Relaxed structures from a DFT study of C on O's site in WO3 (P21/c)

They can include metastable forms and reference structures, such as a clean host or a free molecule. Learned potentials proposed many of the starting structures, and made any amorphous part.

A periodic cell (CO47W16, charge +4), relaxed in r2SCAN:
64
Lattice="0 -10.3897 0 10.5708 0 0.0118 5.0934 -5.1948 7.7434" pbc="T T T"
O 4.1 -6.795 0.015
O 4.153 -1.625 0.012
O 9.452 -6.875 0.05
O 9.398 -1.569 0.053
O 2.417 -10.549 1.473
W 1.297 -9.177 1.543
O 7.637 -5.357 1.522
O 7.743 -10.619 1.648
W 6.61 -9.234 1.643
O 2.536 -5.376 1.618
W 1.315 -4.061 1.655
O 5.032 -10.192 1.765
O 10.391 -10.213 1.819
O 10.437 -5.247 1.825
O 5.057 -4.979 1.806
W 6.419 -3.808 1.781
O 8.058 -2.83 2.048
O 2.771 -2.748 2.032
O 8.132 -8.004 2.065
W 9.274 -11.823 2.188
W 3.871 -11.702 2.175
O 2.689 -7.998 2.153
O 5.463 -7.617 2.184
W 3.975 -6.63 2.209
W 8.942 -6.379 2.168
O 10.73 -2.5 2.203
O 5.447 -2.347 2.32
O 10.793 -7.991 3.03
O 6.62 -9.368 3.812
O 6.666 -4.254 3.777
O 11.937 -4.185 3.816
O 3.709 -11.355 3.873
O 9.118 -11.445 3.893
O 3.853 -6.242 3.908
O 8.852 -6.06 3.884
C 10.891 -8.337 4.24
O 10.19 -7.931 5.217
O 4.934 -13.276 5.393
O 10.237 -13.199 5.505
W 6.445 -9.017 5.518
O 4.936 -8.031 5.517
W 6.506 -3.859 5.491
W 11.738 -3.825 5.523
O 7.606 -12.817 5.599
O 12.909 -12.787 5.674
O 7.621 -7.604 5.684
O 12.921 -7.637 5.69
O 5.376 -10.672 5.907
O 10.695 -10.562 5.911
W 11.946 -9.137 5.948
O 10.63 -5.426 5.879
W 9.121 -11.62 6.05
O 5.445 -5.418 5.971
W 14.534 -11.8 6.069
O 7.979 -10.237 6.067
O 13.344 -10.222 6.094
W 14.458 -6.389 6.083
W 9.06 -6.343 6.083
O 13.29 -5.028 6.064
O 7.971 -4.934 6.245
O 6.21 -13.842 7.649
O 11.64 -14.065 7.674
O 6.286 -8.904 7.691
O 11.456 -8.654 7.704

A periodic cell (CO47W16, charge -1, atomic moments summing to 1 μB), relaxed in r2SCAN:
64
Lattice="0 -10.3897 0 10.5708 0 0.0118 5.0934 -5.1948 7.7434" pbc="T T T"
O 4.225 -6.677 0.011
O 9.215 -6.714 0.045
O 3.926 -1.529 0.125
O 9.532 -1.48 0.082
W 1.344 -9.212 1.625
O 2.374 -10.692 1.684
O 7.736 -10.628 1.664
O 5.071 -10.191 1.745
W 6.63 -9.154 1.682
O 2.457 -5.471 1.663
W 1.364 -3.979 1.711
W 6.495 -3.848 1.661
O 7.641 -5.456 1.781
O 10.387 -5.141 1.784
O 2.864 -8.11 1.892
O 5.031 -5.005 1.924
O 8.106 -2.87 1.851
O 10.384 -10.239 1.963
O 5.493 -2.37 2.129
W 9.257 -11.79 2.153
W 3.938 -11.699 2.181
O 8.189 -8.055 2.16
O 5.515 -7.625 2.19
W 3.989 -6.571 2.159
W 9.077 -6.419 2.226
O 2.837 -2.855 2.186
O 10.739 -2.514 2.238
O 10.902 -7.739 2.656
C 11.375 -8.404 3.705
O 6.582 -9.414 3.837
O 6.648 -4.035 3.811
O 8.945 -11.623 3.878
O 3.894 -11.36 3.899
O 3.732 -6.403 3.89
O 11.869 -4.302 3.858
O 9.103 -6.152 3.963
O 4.85 -13.142 5.514
O 12.834 -12.751 5.548
W 11.605 -8.902 5.466
W 6.373 -3.782 5.535
O 10.203 -13.282 5.589
O 10.6 -10.616 5.616
W 6.611 -9.1 5.566
O 4.912 -8.076 5.617
O 7.523 -7.542 5.617
W 11.904 -3.918 5.578
O 7.539 -12.764 5.795
O 13.188 -10.15 5.822
O 10.032 -7.965 5.806
O 5.333 -5.382 5.791
O 12.864 -7.494 5.883
W 9.242 -11.767 5.988
O 5.33 -10.579 6.036
O 7.994 -10.205 6.019
W 14.358 -11.532 6.051
W 14.478 -6.604 6.058
W 9.082 -6.35 6.137
O 10.62 -5.392 6.087
O 7.886 -4.952 6.118
O 13.303 -4.977 6.058
O 6.1 -13.988 7.692
O 11.726 -13.976 7.706
O 11.499 -8.986 7.664
O 6.415 -8.825 7.735

A periodic cell (CO47W16, charge +1, atomic moments summing to 0.8 μB), relaxed in r2SCAN:
64
Lattice="0 -10.3897 0 10.5708 0 0.0118 5.0934 -5.1948 7.7434" pbc="T T T"
O 9.2 -6.771 0.035
O 3.921 -1.58 0.044
O 3.854 -6.865 0.11
O 9.256 -1.503 0.102
O 4.999 -4.936 1.559
W 6.559 -3.995 1.611
O 2.474 -10.529 1.735
O 5.107 -10.187 1.666
W 6.535 -9.085 1.688
W 1.524 -8.987 1.66
O 7.694 -5.398 1.72
O 10.294 -4.929 1.657
W 1.215 -3.898 1.669
O 7.893 -10.463 1.771
O 2.407 -5.362 1.762
O 10.836 -7.524 2.038
O 5.512 -7.509 2.123
O 5.541 -2.368 2.064
O 10.784 -2.267 2.108
W 3.981 -11.801 2.162
O 8.12 -7.957 2.217
W 9.258 -6.562 2.173
W 3.966 -6.42 2.179
O 8.108 -2.865 2.176
O 2.819 -2.793 2.177
W 9.117 -11.817 2.257
O 2.905 -7.983 2.297
O 10.636 -9.993 2.671
C 11.254 -9.606 3.748
O 6.416 -4.218 3.741
O 6.47 -9.4 3.81
O 11.697 -4.169 3.808
O 3.99 -11.428 3.875
O 9.278 -6.197 3.89
O 3.956 -6.085 3.888
O 9.077 -11.532 3.985
O 12.854 -12.805 5.519
W 11.707 -9.099 5.543
W 6.447 -8.99 5.524
O 7.596 -7.609 5.507
O 12.906 -7.624 5.484
W 6.421 -3.902 5.476
W 11.71 -3.797 5.529
O 4.865 -13.254 5.594
O 7.519 -12.851 5.58
O 4.903 -8.021 5.606
O 10.173 -8.019 5.649
O 10.148 -13.244 5.662
O 13.2 -10.283 5.851
O 7.929 -5.05 5.935
W 14.449 -11.657 6.049
O 5.313 -5.429 6.005
O 13.201 -5.029 6.015
W 9.053 -11.655 6.135
O 5.328 -10.595 6.06
O 7.898 -10.247 6.051
W 9.154 -6.435 6.061
W 14.333 -6.45 6.086
O 10.634 -5.404 6.083
O 10.548 -10.64 6.171
O 11.789 -8.804 7.646
O 6.406 -14.041 7.676
O 11.753 -13.962 7.716
O 6.444 -8.762 7.698

A periodic cell (CO47W16, charge +3, atomic moments summing to 0.8 μB), relaxed in r2SCAN:
64
Lattice="0 -10.3897 0 10.5708 0 0.0118 5.0934 -5.1948 7.7434" pbc="T T T"
O 9.334 -6.7 0.034
O 6.465 -3.475 0.123
O 4.171 -1.573 0.056
O 9.378 -1.592 0.052
O 2.401 -10.763 1.361
W 1.377 -9.343 1.503
W 6.616 -9.251 1.65
O 7.536 -5.421 1.616
O 7.741 -10.661 1.685
O 2.447 -5.487 1.662
W 1.303 -4.084 1.663
O 5.035 -10.18 1.78
O 10.386 -10.196 1.786
O 10.336 -5.125 1.821
O 4.981 -4.941 1.854
O 2.83 -8.148 2.003
O 8.193 -8.037 2.03
O 2.865 -2.858 2.046
O 5.527 -7.582 2.11
W 6.4 -3.882 2.085
O 8.124 -2.902 2.13
O 10.801 -2.457 2.147
W 3.894 -11.76 2.156
W 3.97 -6.685 2.151
W 8.921 -6.382 2.175
W 9.266 -1.484 2.171
O 5.515 -2.311 2.387
O 10.774 -7.566 2.901
C 11.356 -8.452 3.444
O 3.646 -11.324 3.826
O 6.638 -9.326 3.789
O 11.916 -4.196 3.795
O 9.183 -11.474 3.88
O 3.84 -6.36 3.867
O 8.832 -6.116 3.906
O 6.612 -4.254 3.88
O 4.892 -13.147 5.438
W 6.611 -9.124 5.53
W 11.901 -3.938 5.532
O 10.246 -13.228 5.569
O 7.596 -12.775 5.613
O 12.883 -12.786 5.638
O 4.932 -8.046 5.58
O 10.116 -8.015 5.627
W 6.387 -14.091 5.682
O 7.557 -7.573 5.715
O 12.827 -7.567 5.704
O 5.321 -10.601 5.863
O 10.71 -10.56 5.9
O 10.598 -5.406 5.862
W 9.297 -11.727 6.003
O 8.005 -10.243 5.961
O 13.191 -10.123 6.043
W 3.986 -6.556 6.039
O 5.365 -5.371 6.001
O 13.28 -5.064 5.973
W 14.332 -11.527 6.062
W 11.637 -8.857 6.1
W 9.049 -6.332 6.101
O 7.914 -4.941 6.234
O 11.686 -14.117 7.67
O 6.181 -13.767 7.653
O 9.208 -11.943 7.746
O 6.346 -8.95 7.69

A periodic cell (CO47W16, charge +6), relaxed in r2SCAN:
64
Lattice="0 -10.3897 0 10.5708 0 0.0118 5.0934 -5.1948 7.7434" pbc="T T T"
O 9.479 -6.952 0.018
O 9.344 -1.625 0.026
O 6.467 -3.422 0.096
O 4.146 -1.729 0.127
O 2.359 -10.569 1.548
O 7.723 -10.638 1.622
W 6.592 -9.251 1.63
W 1.27 -9.138 1.579
O 2.51 -5.381 1.607
O 7.635 -5.393 1.567
W 1.338 -4.026 1.642
O 10.356 -5.141 1.75
O 4.989 -10.227 1.784
O 10.368 -10.172 1.826
W 8.996 -6.435 1.763
O 5.062 -4.95 1.847
O 8.089 -7.996 2.001
O 2.704 -8.003 2.116
W 6.398 -3.765 2.059
O 8.068 -2.857 2.116
O 2.777 -2.745 2.127
W 9.275 -11.816 2.174
W 3.798 -11.634 2.237
O 5.449 -7.643 2.17
W 3.985 -6.619 2.193
O 10.745 -2.461 2.185
O 5.425 -2.327 2.446
O 10.773 -7.824 2.818
O 6.626 -9.401 3.791
O 9.351 -6.52 3.818
O 11.869 -4.255 3.813
O 9.101 -11.448 3.875
C 10.236 -7.47 3.925
O 3.865 -6.237 3.886
O 6.697 -4.315 3.869
O 3.636 -11.27 3.956
O 10.403 -7.94 5.099
O 4.996 -13.238 5.401
O 10.298 -13.156 5.481
W 6.435 -9.079 5.495
O 5.009 -7.995 5.489
O 12.939 -7.747 5.529
W 11.681 -3.923 5.517
O 7.692 -12.89 5.643
W 6.544 -3.875 5.628
O 12.956 -12.847 5.666
O 10.714 -10.43 5.745
O 7.741 -7.678 5.659
W 3.916 -11.838 5.932
O 5.332 -10.647 5.876
O 10.58 -5.443 5.941
W 9.193 -11.572 6.01
O 5.394 -5.4 6.006
O 13.233 -5.094 6.046
O 7.964 -10.275 6.051
W 14.436 -6.426 6.061
W 11.976 -9.117 6.193
W 9.041 -6.458 6.212
O 7.959 -5.041 6.302
O 13.307 -10.258 6.382
O 11.606 -14.091 7.667
O 6.217 -13.844 7.658
O 9.295 -11.9 7.719
O 6.34 -8.871 7.682

A periodic cell (CO47W16, charge +5, atomic moments summing to 1 μB), relaxed in r2SCAN:
64
Lattice="0 -10.3897 0 10.5708 0 0.0118 5.0934 -5.1948 7.7434" pbc="T T T"
O 9.352 -1.617 0.044
O 6.459 -3.414 0.071
O 4.145 -1.724 0.092
O 2.382 -10.569 1.542
O 7.656 -5.398 1.534
O 7.726 -10.637 1.632
W 1.29 -9.173 1.594
W 6.626 -9.221 1.644
O 2.499 -5.392 1.617
W 9.038 -6.453 1.689
W 1.347 -4.014 1.656
O 5.005 -10.218 1.765
O 10.368 -5.143 1.791
O 5.069 -4.999 1.814
O 10.369 -10.184 1.864
O 8.087 -8.005 2.045
W 6.44 -3.855 2.051
O 8.075 -2.86 2.108
O 2.776 -2.749 2.088
W 9.267 -11.821 2.196
W 3.903 -11.689 2.155
O 2.69 -8.01 2.178
O 5.435 -7.654 2.19
W 3.969 -6.627 2.212
O 10.736 -2.471 2.21
O 5.427 -2.368 2.395
O 10.737 -7.801 2.781
O 6.61 -9.418 3.809
O 9.345 -6.521 3.85
O 11.889 -4.239 3.825
O 9.084 -11.455 3.899
O 3.704 -11.334 3.922
C 10.222 -7.467 3.906
O 3.867 -6.217 3.901
O 6.639 -4.273 3.874
O 10.419 -7.977 5.063
O 4.979 -13.219 5.423
O 10.282 -13.171 5.496
W 6.443 -9.062 5.509
O 5.007 -7.986 5.5
O 12.94 -7.708 5.547
W 11.694 -3.904 5.531
O 7.737 -7.674 5.641
O 7.673 -12.879 5.66
O 12.929 -12.83 5.671
W 6.495 -3.849 5.652
W 3.887 -11.762 5.804
O 10.693 -10.452 5.792
O 5.332 -10.624 5.901
O 10.611 -5.456 5.939
W 9.168 -11.587 6.032
O 5.406 -5.408 6.024
O 7.961 -10.266 6.078
W 14.432 -6.421 6.078
O 13.25 -5.071 6.069
W 11.945 -9.091 6.169
W 9.048 -6.43 6.171
O 13.29 -10.223 6.341
O 7.983 -5.031 6.273
O 11.622 -14.074 7.677
O 6.222 -13.852 7.681
O 14.522 -12.116 7.746
O 9.258 -11.942 7.738
O 6.331 -8.864 7.694

A periodic cell (CO47W16, charge -2), relaxed in r2SCAN:
64
Lattice="0 -10.3897 0 10.5708 0 0.0118 5.0934 -5.1948 7.7434" pbc="T T T"
O 1.337 -8.755 0.013
O 3.919 -6.875 0.092
O 9.252 -6.822 0.062
O 9.249 -1.67 0.083
O 3.974 -1.621 0.06
O 10.283 -10.185 1.645
W 6.522 -3.971 1.642
O 2.433 -10.586 1.679
O 7.697 -10.564 1.7
O 5.017 -10.167 1.686
W 1.24 -9.191 1.724
W 6.527 -9.162 1.682
O 2.412 -5.373 1.69
O 7.706 -5.365 1.67
O 5.015 -4.985 1.66
O 10.301 -4.969 1.684
W 1.243 -3.967 1.68
W 3.921 -11.769 2.196
W 9.213 -11.774 2.205
O 8.07 -7.982 2.206
O 5.474 -7.567 2.196
O 10.745 -7.556 2.193
W 3.919 -6.577 2.206
W 9.205 -6.572 2.203
O 2.804 -2.803 2.208
O 8.078 -2.792 2.191
O 5.483 -2.357 2.156
O 10.775 -2.367 2.215
O 2.774 -7.982 2.285
O 11.701 -9.536 3.768
O 6.512 -9.429 3.827
O 6.489 -4.223 3.791
O 11.804 -4.237 3.836
O 9.151 -11.369 3.914
O 3.893 -11.349 3.903
O 3.924 -6.093 3.892
O 9.147 -6.133 3.901
C 12.878 -7.53 5.422
W 6.475 -9.038 5.55
W 11.751 -8.966 5.499
O 10.136 -7.987 5.548
W 6.427 -3.868 5.524
O 10.195 -13.25 5.595
O 4.921 -13.181 5.555
O 7.575 -12.798 5.555
O 12.867 -12.773 5.551
O 4.97 -7.984 5.588
O 7.586 -7.578 5.561
W 11.764 -3.849 5.558
O 13.253 -10.217 6.049
O 5.403 -5.368 6.032
O 8.006 -4.984 6.028
W 9.111 -11.667 6.112
W 14.4 -11.615 6.087
O 10.591 -10.681 6.11
O 5.362 -10.585 6.068
O 7.954 -10.203 6.075
W 9.137 -6.451 6.076
W 14.353 -6.463 6.098
O 10.684 -5.435 6.051
O 13.281 -4.928 6.122
O 11.684 -13.936 7.72
O 11.668 -8.787 7.67
O 6.42 -8.744 7.72

A periodic cell (CO47W16), relaxed in r2SCAN:
64
Lattice="0 -10.3897 0 10.5708 0 0.0118 5.0934 -5.1948 7.7434" pbc="T T T"
O 4.007 -6.786 0.018
O 1.322 -3.561 0.047
O 6.537 -8.69 0.052
O 9.281 -6.798 0.084
O 3.993 -1.64 0.083
O 9.239 -1.672 0.167
O 10.223 -10.209 1.638
W 1.208 -9.281 1.646
W 6.548 -4.02 1.649
O 2.372 -10.668 1.688
O 4.979 -10.146 1.729
O 7.723 -5.4 1.696
O 10.327 -4.988 1.749
O 7.616 -10.573 1.78
W 6.395 -9.011 1.77
W 3.766 -6.592 1.795
O 2.409 -5.394 1.807
O 5.012 -4.994 1.759
W 11.708 -3.819 1.783
O 2.801 -8.085 1.989
W 3.954 -11.814 2.213
W 9.018 -11.687 2.16
O 8.061 -8.004 2.224
O 10.766 -7.613 2.176
W 9.242 -6.618 2.225
O 2.812 -2.839 2.236
O 8.066 -2.813 2.24
O 5.503 -2.376 2.157
O 5.411 -7.506 2.296
O 10.711 -2.345 2.254
O 11.739 -9.469 3.758
O 6.547 -4.186 3.803
O 3.906 -11.395 3.918
O 9.129 -11.277 3.926
O 6.459 -9.393 3.88
O 9.178 -6.187 3.924
O 11.783 -4.231 3.9
O 3.336 -6.671 4.078
C 13.157 -7.485 4.776
W 12.024 -8.871 5.414
W 6.573 -3.813 5.524
O 4.991 -13.176 5.593
O 10.26 -13.09 5.574
O 7.659 -12.769 5.567
W 6.413 -9.075 5.613
O 10.396 -7.788 5.623
O 7.631 -7.646 5.615
W 11.694 -3.866 5.618
O 12.937 -12.846 5.651
O 4.938 -7.998 5.724
W 9.228 -11.482 5.858
O 10.675 -10.504 5.978
O 13.385 -10.155 6.003
O 5.329 -5.396 5.956
O 7.939 -5.032 6.028
W 14.418 -11.688 6.097
O 5.428 -10.62 6.086
O 7.993 -10.17 6.109
W 9.131 -6.543 6.091
O 10.574 -5.266 6.122
W 14.438 -6.401 6.201
O 13.194 -5.08 6.199
O 6.381 -14.041 7.681
O 11.782 -8.773 7.689

A periodic cell (CO47W16, charge +2), relaxed in r2SCAN:
64
Lattice="0 -10.3897 0 10.5708 0 0.0118 5.0934 -5.1948 7.7434" pbc="T T T"
O 3.911 -6.753 0.041
O 9.169 -6.763 0.041
O 9.159 -1.528 0.045
O 10.297 -10.152 1.729
O 5.004 -10.132 1.714
W 1.229 -9.152 1.659
W 6.502 -9.147 1.67
O 4.999 -4.952 1.714
O 10.289 -4.959 1.71
W 1.22 -3.951 1.678
W 6.499 -3.951 1.683
O 2.402 -10.552 1.768
O 7.685 -10.53 1.814
O 2.407 -5.35 1.771
O 7.696 -5.339 1.781
O 2.801 -7.979 2.137
O 5.479 -7.516 2.088
O 10.754 -7.522 2.083
O 5.482 -2.33 2.117
O 10.757 -2.339 2.117
W 9.189 -11.763 2.223
W 3.916 -11.747 2.206
O 8.065 -7.954 2.184
W 3.895 -6.563 2.21
W 9.199 -6.555 2.213
O 2.802 -2.768 2.16
O 8.066 -2.776 2.183
O 6.431 -9.325 3.848
O 6.46 -4.161 3.841
O 3.936 -11.375 3.925
O 11.8 -9.215 3.874
O 11.752 -4.161 3.883
O 9.212 -11.442 3.953
O 3.839 -6.261 3.956
O 9.26 -6.222 3.968
O 12.781 -12.579 5.486
O 7.518 -12.708 5.571
W 6.493 -9.208 5.593
W 11.756 -9.243 5.63
O 9.967 -8.211 5.643
W 6.612 -3.954 5.574
W 11.991 -3.796 5.587
O 10.158 -13.343 5.736
O 4.889 -13.205 5.667
O 4.787 -8.049 5.654
O 7.41 -7.492 5.658
C 12.25 -7.009 5.8
O 7.976 -10.151 5.933
O 11.37 -6.136 5.862
O 8.117 -4.917 5.899
O 13.476 -4.736 5.946
W 9.151 -11.859 6.045
O 10.617 -10.665 6.02
O 13.322 -10.051 5.988
W 9.012 -6.734 5.965
O 5.422 -5.398 6.04
W 14.484 -11.752 6.059
O 5.358 -10.612 6.077
W 14.523 -6.504 6.065
O 11.703 -14.11 7.643
O 6.445 -14.019 7.677
O 6.409 -8.812 7.695
O 11.69 -8.797 7.686
O 9.117 -6.674 7.719

A periodic cell (CO47W16, charge +4), relaxed in r2SCAN:
64
Lattice="0 -10.3897 0 10.5708 0 0.0118 5.0934 -5.1948 7.7434" pbc="T T T"
O 3.828 -6.866 0.034
O 6.819 -3.403 0.079
O 2.475 -10.488 1.647
O 5.105 -10.218 1.613
O 10.353 -10.193 1.618
W 6.546 -9.133 1.601
O 5.11 -4.992 1.592
O 10.377 -5.011 1.626
W 1.213 -3.893 1.598
O 7.804 -10.568 1.669
W 1.232 -9.193 1.718
O 2.498 -5.307 1.744
O 7.78 -5.294 1.743
O 10.644 -2.329 1.919
O 5.451 -7.57 2.019
W 3.874 -6.574 2.016
O 10.786 -7.575 2.135
W 3.954 -11.77 2.173
O 8.076 -7.958 2.162
W 9.242 -6.578 2.193
W 6.521 -4.064 2.157
O 2.73 -2.71 2.154
O 5.472 -2.413 2.164
W 9.14 -11.722 2.339
O 2.802 -7.943 2.263
O 8.053 -2.731 2.489
O 6.48 -9.393 3.784
O 11.836 -9.382 3.8
O 11.69 -4.122 3.768
O 3.919 -11.354 3.871
O 9.218 -6.184 3.901
O 4.056 -6.106 3.871
O 6.407 -4.346 3.934
O 9.357 -11.225 4.002
O 7.596 -12.738 5.428
O 12.914 -12.823 5.513
W 6.463 -9.004 5.485
O 4.854 -8.002 5.539
O 7.628 -7.628 5.49
W 11.728 -3.782 5.482
O 4.928 -13.232 5.556
O 10.186 -13.154 5.603
W 11.643 -9.199 5.552
O 10.337 -7.971 5.572
W 3.996 -6.299 5.677
W 6.512 -14.084 5.805
O 13.159 -5.174 5.849
W 14.446 -11.609 6.047
O 5.372 -10.591 6.01
O 7.976 -10.215 5.998
O 13.253 -10.204 5.967
W 9.13 -6.394 6.049
O 10.575 -5.337 6.049
O 7.895 -5.021 6.01
W 9.116 -11.612 6.074
O 10.665 -10.608 6.286
O 5.311 -5.377 6.329
C 12.698 -8.012 7.008
O 13.652 -7.251 7.306
O 11.774 -14.003 7.634
O 6.454 -8.797 7.622
O 6.498 -13.853 7.674
O 9.057 -6.815 7.744
O 14.351 -11.983 7.751

A periodic cell (CO47W16, charge -1, atomic moments summing to 0.6 μB), relaxed in r2SCAN:
64
Lattice="0 -10.3897 0 10.5708 0 0.0118 5.0934 -5.1948 7.7434" pbc="T T T"
O 3.901 -6.877 0.09
O 9.263 -6.833 0.059
O 3.959 -1.603 0.058
O 9.248 -1.635 0.091
O 5.025 -4.989 1.647
W 6.526 -3.972 1.637
O 2.431 -10.56 1.682
O 7.712 -10.553 1.717
O 5.02 -10.17 1.696
O 10.312 -10.179 1.667
W 1.248 -9.164 1.653
W 6.524 -9.161 1.683
O 2.422 -5.365 1.705
O 7.716 -5.358 1.662
O 10.304 -4.974 1.685
W 1.239 -3.967 1.678
W 3.921 -11.771 2.198
W 9.208 -11.767 2.228
O 2.775 -7.982 2.246
O 8.066 -7.977 2.2
O 5.468 -7.56 2.193
O 10.756 -7.562 2.173
W 3.914 -6.574 2.22
W 9.207 -6.576 2.197
O 2.791 -2.791 2.2
O 8.071 -2.781 2.201
O 5.475 -2.365 2.153
O 10.764 -2.365 2.207
O 6.501 -9.417 3.833
O 11.77 -9.443 3.797
O 6.496 -4.225 3.773
O 11.788 -4.232 3.838
O 3.885 -11.363 3.907
O 9.178 -11.352 3.933
O 9.154 -6.154 3.897
O 3.903 -6.122 3.916
O 4.93 -13.206 5.544
O 7.582 -12.776 5.515
W 11.689 -9.038 5.516
C 12.876 -7.566 5.496
W 6.456 -3.846 5.495
O 10.188 -13.238 5.606
O 12.872 -12.811 5.56
W 6.466 -9.04 5.555
O 4.943 -7.984 5.598
O 10.103 -8.016 5.564
O 7.563 -7.572 5.57
W 11.746 -3.859 5.56
O 10.685 -5.452 6.041
O 5.437 -5.387 6.025
O 8.015 -4.971 6.004
W 9.104 -11.67 6.122
W 14.397 -11.631 6.086
O 5.349 -10.588 6.056
O 13.219 -10.267 6.052
O 7.948 -10.206 6.071
W 9.127 -6.457 6.072
W 14.429 -6.418 6.125
O 13.285 -4.957 6.114
O 10.589 -10.659 6.152
O 11.678 -13.956 7.719
O 6.435 -13.943 7.693
O 6.412 -8.755 7.717
O 11.689 -8.751 7.67

A periodic cell (CO47W16, charge +1, atomic moments summing to 0.7 μB), relaxed in r2SCAN:
64
Lattice="0 -10.3897 0 10.5708 0 0.0118 5.0934 -5.1948 7.7434" pbc="T T T"
O 4.167 -6.802 0.03
O 9.191 -6.763 0.046
O 9.467 -1.709 0.068
O 3.863 -1.613 0.071
O 7.765 -10.608 1.617
W 6.584 -9.246 1.628
O 2.472 -5.388 1.65
O 5.056 -10.197 1.705
W 1.242 -9.095 1.691
O 7.707 -5.335 1.724
O 5.052 -4.971 1.738
O 10.317 -4.99 1.719
W 1.28 -4.034 1.66
W 6.53 -3.905 1.696
O 2.428 -10.53 1.758
O 10.347 -10.178 1.798
O 2.843 -7.963 2.07
O 10.744 -7.529 2.145
W 3.862 -11.759 2.224
W 9.288 -11.791 2.25
O 8.079 -8.014 2.158
O 5.534 -7.615 2.195
W 4.023 -6.602 2.198
W 9.155 -6.558 2.214
O 2.78 -2.808 2.228
O 8.105 -2.772 2.164
O 5.452 -2.345 2.153
O 10.795 -2.402 2.285
O 6.611 -9.558 3.83
O 6.539 -4.095 3.827
O 3.841 -11.365 3.941
O 9.127 -11.343 3.943
O 11.919 -9.12 3.872
O 3.908 -6.263 3.928
O 9.101 -6.198 3.93
O 11.81 -4.327 3.857
O 10.212 -13.181 5.429
W 6.457 -14.084 5.542
W 6.557 -9.18 5.535
O 4.895 -8.188 5.461
O 7.493 -7.619 5.543
W 11.639 -3.855 5.539
O 4.921 -13.138 5.568
O 12.929 -12.959 5.62
O 7.629 -12.729 5.636
W 11.746 -8.76 5.61
O 10.063 -8.042 5.625
C 12.606 -6.983 5.675
O 10.695 -10.543 5.975
O 13.246 -10.124 6.034
O 12.88 -5.718 5.964
O 5.303 -5.327 5.985
W 9.249 -11.568 6.073
W 14.339 -11.565 6.082
O 5.365 -10.634 6.066
O 8.038 -10.173 6.138
W 4.129 -6.661 6.073
W 8.988 -6.426 6.101
O 10.464 -5.353 6.061
O 7.833 -5.031 6.068
O 11.712 -14.071 7.637
O 6.357 -13.972 7.705
O 6.384 -8.783 7.7
O 11.69 -8.722 7.705

A periodic cell (CO47W16, charge +3, atomic moments summing to 0.8 μB), relaxed in r2SCAN:
64
Lattice="0 -10.3897 0 10.5708 0 0.0118 5.0934 -5.1948 7.7434" pbc="T T T"
O 9.144 -6.756 0.033
O 3.884 -6.74 0.021
O 9.128 -1.512 0.011
O 10.3 -10.153 1.694
O 5.008 -10.143 1.68
W 1.217 -9.141 1.664
W 6.495 -9.148 1.655
O 5.008 -4.957 1.696
O 10.298 -4.97 1.7
W 1.214 -3.949 1.668
W 6.49 -3.939 1.678
O 2.404 -10.531 1.801
O 7.689 -10.517 1.812
O 2.42 -5.337 1.802
O 7.701 -5.317 1.796
O 5.467 -7.518 2.062
O 10.74 -7.523 2.083
O 5.467 -2.334 2.098
O 10.744 -2.343 2.078
W 9.182 -11.759 2.213
W 3.897 -11.742 2.216
O 2.792 -7.959 2.169
O 8.047 -7.942 2.19
W 3.89 -6.559 2.222
W 9.184 -6.551 2.224
O 2.781 -2.756 2.19
O 8.05 -2.759 2.202
O 6.401 -9.337 3.842
O 3.966 -11.376 3.936
O 9.246 -11.434 3.943
O 11.759 -9.228 3.896
O 6.427 -4.173 3.869
O 11.717 -4.153 3.899
O 3.877 -6.257 3.98
O 9.258 -6.234 3.982
O 7.512 -12.688 5.527
O 12.784 -12.558 5.455
W 6.487 -9.232 5.584
O 7.36 -7.484 5.625
W 6.639 -3.927 5.586
W 12.006 -3.761 5.584
O 10.15 -13.34 5.742
O 4.887 -13.234 5.702
W 11.734 -9.289 5.652
O 9.96 -8.206 5.677
O 4.788 -8.051 5.672
C 12.13 -6.938 5.814
O 7.998 -10.141 5.901
O 11.303 -6.083 5.912
O 8.141 -4.892 5.891
O 13.475 -4.763 5.903
W 9.135 -11.868 6.029
O 10.677 -10.715 6.013
O 13.325 -10.043 5.972
W 8.948 -6.754 5.967
W 4.046 -6.458 6.044
W 14.496 -11.762 6.058
O 5.379 -10.639 6.091
O 5.518 -5.458 6.152
O 11.725 -14.104 7.625
O 6.48 -13.994 7.683
O 6.436 -8.828 7.685
O 11.704 -8.777 7.675
O 9.035 -6.687 7.718

A periodic cell (CO47W16, charge +4), relaxed in r2SCAN:
64
Lattice="0 -10.3897 0 10.5708 0 0.0118 5.0934 -5.1948 7.7434" pbc="T T T"
O 9.297 -6.819 0.022
O 3.958 -1.6 0.018
O 10.366 -10.187 1.452
W 1.238 -9.156 1.525
O 5.075 -4.912 1.534
W 6.425 -9.128 1.639
O 7.713 -5.345 1.636
W 1.159 -3.942 1.641
O 7.734 -10.551 1.708
O 5.057 -10.289 1.654
O 2.365 -5.522 1.748
O 10.296 -5.053 1.704
O 2.452 -10.453 1.764
W 6.731 -3.874 1.79
O 10.711 -2.395 2.043
W 9.192 -11.636 2.144
O 7.951 -7.935 2.13
O 5.175 -7.674 2.067
O 2.762 -2.834 2.095
W 3.924 -11.837 2.179
O 10.701 -7.703 2.221
W 9.21 -6.637 2.19
W 4.032 -6.219 2.159
O 5.465 -2.428 2.19
O 8.11 -2.779 2.305
O 2.412 -8.157 3.06
O 9.298 -11.267 3.84
O 6.469 -9.37 3.779
O 6.46 -4.323 3.763
O 11.776 -4.187 3.792
O 3.856 -11.441 3.884
O 9.136 -6.229 3.887
O 4.094 -5.939 3.881
C 12.638 -8.293 4.269
O 7.576 -12.8 5.347
O 12.974 -7.556 5.251
O 4.935 -13.245 5.526
O 10.177 -13.212 5.533
W 6.44 -8.986 5.487
O 4.927 -7.953 5.518
W 6.446 -3.845 5.477
W 11.726 -3.81 5.502
O 12.88 -12.805 5.574
O 10.254 -8.074 5.583
O 7.625 -7.623 5.55
W 8.99 -11.721 6.029
O 5.341 -10.605 5.97
O 7.964 -10.248 5.959
O 13.244 -10.199 6.003
W 11.603 -9.181 5.958
O 10.649 -5.431 5.996
O 7.983 -4.977 5.995
O 13.26 -5.036 5.997
W 14.434 -11.638 6.052
O 10.661 -10.685 6.064
W 9.114 -6.389 6.055
W 14.506 -6.336 6.079
O 5.436 -5.357 6.227
O 6.592 -13.803 7.638
O 11.637 -13.999 7.671
O 8.92 -12.05 7.733
O 6.391 -8.882 7.66
O 11.868 -8.578 7.722
O 14.259 -6.861 7.733
